Relaxed structures: BiBr3

In BiBr3, every Bi atom was replaced by Al or Sb. Each began in the structure of BiBr3, and the atoms and the lattice relaxed within its symmetry.

BiBr3 (P21/c), relaxed in PBE+D3(BJ):
{"group": "P2_1/c", "cell": {"a": 6.851, "b": 12.394, "c": 7.155, "beta": 110.09}, "sites": [["Bi", "4e", 0.0003, 0.1664, 0.0009], ["Br", "4e", 0.2557, 0.6692, 0.2519], ["Br", "4e", 0.2569, 0.1698, 0.7545], ["Br", "4e", 0.2622, 0.5003, 0.743]]}

AlBr3 (C2/m), relaxed in PBE+D3(BJ):
{"group": "C2/m", "cell": {"a": 6.339, "b": 10.974, "c": 6.572, "beta": 108.21}, "sites": [["Al", "4g", 0, 0.1667, 0], ["Br", "4i", 0.2208, 0, 0.2328], ["Br", "8j", 0.2487, 0.1765, 0.7693]]}

SbBr3 (C2/m), relaxed in PBE+D3(BJ):
{"group": "C2/m", "cell": {"a": 6.991, "b": 12.121, "c": 6.824, "beta": 109.68}, "sites": [["Br", "4i", 0.2415, 0, 0.2591], ["Br", "8j", 0.2476, 0.1701, 0.7467], ["Sb", "4g", 0, 0.1665, 0]]}
